Relaxed structures: CeWO4

In CeWO4, every Ce atom was replaced by Zr or Pb. Each began in the structure of CeWO4, and the atoms and the lattice relaxed within its symmetry.

ZrWO4 (I41/amd), relaxed in PBEsol:
{"group": "I4_1/amd", "origin": 2, "cell": {"a": 4.945, "c": 10.072}, "sites": [["O", "16f", 0.2368, 0, 0.5], ["W", "4b", 0, 0.25, 0.375], ["Zr", "4a", 0, 0.25, 0.875]]}

PbWO4 (C2/c), held on the lattice of CeWO4, relaxed in PBEsol:
{"group": "C2/c", "cell": {"a": 6.756, "b": 11.296, "c": 5.073, "beta": 128.1}, "sites": [["O", "8f", 0.1526, 0.2961, 0.1822], ["O", "8f", 0.2214, 0.4648, 0.6883], ["Pb", "4e", 0, 0.1308, 0.75], ["W", "4e", 0, 0.4059, 0.25]]}
